Relaxed structures: Sc2Bi2Sb2Te9

In Sc2Bi2Sb2Te9, every Te atom was replaced by S or Se. Each began in the structure of Sc2Bi2Sb2Te9, and the atoms and the lattice relaxed within its symmetry.

Sc2Bi2Sb2S9 (Cm), relaxed in rev-vdW-DF2 (VASP):
{"group": "Cm", "cell": {"a": 18.64, "b": 3.837, "c": 12.99, "beta": 129.15}, "sites": [["Bi", "2a", 0.0386, 0.5, 0.8683], ["Bi", "2a", 0.137, 0, 0.4725], ["S", "2a", 0.0001, 0, 0.001], ["S", "2a", 0.0458, 0, 0.7258], ["S", "2a", 0.1356, 0.5, 0.6133], ["S", "2a", 0.168, 0.5, 0.3193], ["S", "2a", 0.211, 0.5, 0.0916], ["S", "2a", 0.2941, 0, 0.9179], ["S", "2a", 0.333, 0, 0.6831], ["S", "2a", 0.3667, 0, 0.395], ["S", "2a", 0.446, 0.5, 0.2552], ["Sb", "2a", 0.3644, 0.5, 0.5266], ["Sb", "2a", 0.4598, 0, 0.1293], ["Sc", "2a", 0.1872, 0, 0.1972], ["Sc", "2a", 0.3127, 0.5, 0.8038]]}

Sc2Bi2Sb2Se9 (Cm), relaxed in rev-vdW-DF2 (VASP):
{"group": "Cm", "cell": {"a": 19.479, "b": 3.987, "c": 13.493, "beta": 129.35}, "sites": [["Bi", "2a", 0.0385, 0.5, 0.8687], ["Bi", "2a", 0.1365, 0, 0.4719], ["Sb", "2a", 0.364, 0.5, 0.5268], ["Sb", "2a", 0.4604, 0, 0.1296], ["Sc", "2a", 0.1866, 0, 0.1967], ["Sc", "2a", 0.3132, 0.5, 0.8034], ["Se", "2a", 0.0486, 0, 0.7274], ["Se", "2a", 0.1332, 0.5, 0.6142], ["Se", "2a", 0.1673, 0.5, 0.3204], ["Se", "2a", 0.214, 0.5, 0.0909], ["Se", "2a", 0.2907, 0, 0.9168], ["Se", "2a", 0.3336, 0, 0.6804], ["Se", "2a", 0.3685, 0, 0.3929], ["Se", "2a", 0.4451, 0.5, 0.2579], ["Se", "2a", 0.5, 0.5, 0.002]]}
